Relaxed structures: Au4Ag5In

The outermost plane of Ag on both faces of a (100) film of Au4Ag5In was replaced by Li, Cu or Pt. The film has 10 atoms in its cell. They relaxed, at the in-plane lattice that an earlier step gave it.

A (100) film of Au4Ag5In, about 7 Å thick (on the ordered crystal's own axes), relaxed in PBEsol:
10
Lattice="4.105 0 0 0 5.7804 0 0 0 18.825" pbc="T T F"
Ag 2.053 1.593 6.574
Au 2.053 4.476 6.665
Au 0 0.198 7.936
Ag 0 3.023 7.872
Ag 2.053 1.681 9.412
In 2.053 4.571 9.412
Au 0 3.165 10.889
Ag 0 0.34 10.953
Au 2.053 4.667 12.16
Ag 2.053 1.769 12.251

A (100) film of Au4Ag5In, about 7 Å thick (on the ordered crystal's own axes), with Li for the outermost Ag, relaxed in PBEsol:
10
Lattice="4.105 0 0 0 5.7804 0 0 0 18.6767" pbc="T T F"
Li 2.053 1.556 6.475
Au 2.053 4.483 6.63
Au 0 0.246 7.814
Ag 0 3.021 7.8
Ag 2.053 1.681 9.338
In 2.053 4.571 9.338
Ag 0 0.341 10.877
Au 0 3.116 10.863
Au 2.053 4.66 12.047
Li 2.053 1.806 12.202

A (100) film of Au4Ag5In, about 7 Å thick (on the ordered crystal's own axes), with Cu for the outermost Ag, relaxed in PBEsol:
10
Lattice="4.105 0 0 0 5.7804 0 0 0 18.6767" pbc="T T F"
Au 2.053 4.423 6.608
Cu 2.053 1.533 6.772
Ag 0 2.976 7.742
Au 0 0.197 7.777
Ag 2.053 1.681 9.338
In 2.053 4.571 9.338
Ag 0 0.387 10.934
Au 0 3.165 10.9
Cu 2.053 1.829 11.904
Au 2.053 4.719 12.069

A (100) film of Au4Ag5In, about 7 Å thick (on the ordered crystal's own axes), with Pt for the outermost Ag, relaxed in PBEsol:
10
Lattice="4.105 0 0 0 5.7804 0 0 0 18.6767" pbc="T T F"
Au 2.053 4.372 6.558
Pt 2.053 1.459 6.686
Ag 0 2.965 7.752
Au 0 0.102 7.881
Ag 2.053 1.681 9.338
In 2.053 4.571 9.338
Au 0 3.261 10.796
Ag 0 0.398 10.925
Pt 2.053 1.903 11.991
Au 2.053 4.771 12.119
